Orthorhombic Sn4N from first principles

Sn4N was derived from Ti4N (Cmmm) by replacing Ti by Sn.

Our DFT code relaxed the cell in r2SCAN, with our DFT code's soft PAW datasets, plane waves to 500 eV, Gaussian smearing of 0.1 eV. A copy was also relaxed with PBEsol (our DFT code), the machine-learned potential MACE-MPA-0 and TPSS (VASP).

Computing times, on virtual CPUs of a shared AMD EPYC server
Method | k-points | One run
r2SCAN (our DFT code) | 7×7×11 | 54 s on 1 CPU
r2SCAN (VASP) | 7×7×11 | not given
PBEsol (our DFT code) | 7×7×11 | 32 s on 1 CPU
TPSS (VASP) | 7×7×11 | not given
SCAN+rVV10 (VASP) | 7×7×11 | not given
MACE-MPA-0 | n/a | under 1 s on 1 CPU
One run is the wall time to compute the 5-atom cell from scratch, at fixed geometry with those k-points, plus any analysis of its bands, orbitals and charges, which differs between methods.

A machine-learned potential finds that this structure, once disturbed, distorts and gains at least 154 meV per atom. The density of states is a broadened average over interpolated bands, and can be 20% or more from the value at the Fermi level itself.

data_Sn4N
_symmetry_space_group_name_H-M 'Cmmm'
_symmetry_Int_Tables_number 65
_cell_length_a 8.266
_cell_length_b 8.442
_cell_length_c 3.308
_cell_angle_alpha 90
_cell_angle_beta 90
_cell_angle_gamma 90
loop_
_atom_site_label
_atom_site_fract_x
_atom_site_fract_y
_atom_site_fract_z
N1 0 0.5 0.5
Sn1 0 0.289 0
Sn2 0.2149 0 0.5

Property | Method and value
Formation energy (eV/atom) | r2SCAN gives 0.489, PBEsol gives 0.269, MACE-MPA-0 gives 0.354, TPSS gives 0.226
Volume per atom (Å³) | r2SCAN gives 23.09, PBEsol gives 22.37, MACE-MPA-0 gives 23.42, TPSS gives 22.88
Density of states at E_F (states/eV per atom) | r2SCAN gives 0.44, PBEsol gives 0.46, TPSS gives 0.46
Highest phonon at Γ (cm⁻¹) | r2SCAN gives 187, PBEsol gives 230, MACE-MPA-0 gives 225

It has no band gap in r2SCAN, and the states at the Fermi level are mainly Sn p. The hybrid HISS in our DFT code has no result, as it relaxes the crystal to another structure. The hybrid HSE06 in our DFT code has no result, as it relaxes the crystal to another structure.

At 0 K, r2SCAN finds it unstable, with imaginary vibration at the zone centre (down to 226i cm⁻¹). In r2SCAN it is unstable against its elements.